Crystal record: CrNbVN3 (P-62c)

CrNbVN3 was derived from TaNbVN3 (P-6; itself made from TaN by substitution) by replacing Ta by Cr, then rearranging the V and Nb atoms into a pattern of space group P-62c.

VASP relaxed the cell in PBE, with PBE PAW potentials (N, V_sv, Cr_pv, Nb_sv), a 520 eV cutoff, Gaussian smearing of 0.1 eV. A copy was also relaxed with the machine-learned potential PET-OMat-S.

Computing times, on virtual CPUs of a shared server
Method | k-points | One run
PBE (VASP) | 7×7×6 | 3.9 min on 2 CPUs
LAK (VASP) | 7×7×6 | 5.8 min on 4 CPUs
PET-OMat-S | n/a | under 1 s on 1 CPU
One run is the wall time to compute the 12-atom cell from scratch, at fixed geometry with those k-points, plus any analysis of its bands, orbitals and charges, which differs between methods.

The density of states is a broadened average over interpolated bands, and can be 20% or more from the value at the Fermi level itself. The spins were started parallel, and another order may lie lower.

The crystal is hexagonal (P-62c). Its primitive cell in extended XYZ format, in Å:
12
Lattice="5.0086 0 0 -2.5043 4.3376 0 0 0 5.6044" pbc="T T T"
N 1.87 0.052 0
N 1.87 0.052 2.802
N 1.569 2.77 0
N 1.569 2.77 2.802
N -0.935 1.671 0
N -0.935 1.671 2.802
V 2.504 1.498 1.401
V 0 2.943 4.203
Nb 2.504 1.498 4.203
Nb 0 2.943 1.401
Cr 0 0.052 0
Cr 0 0.052 2.802

Property | PBE | PET-OMat-S
Formation energy (eV/atom) | −0.889 | −0.842
Spin moment per atom (μB) | 0.22 | n/a
Volume per atom (Å³) | 10.15 | 10.14
Bulk modulus (GPa) | n/a | 282
Density of states within 0.4 eV of E_F (states/eV per atom) | 0.40 | n/a

It has no band gap in PBE, and the states at the Fermi level are mainly Cr d and V d.

At 0 K, PET-OMat-S finds no imaginary vibration in a supercell of 48 atoms.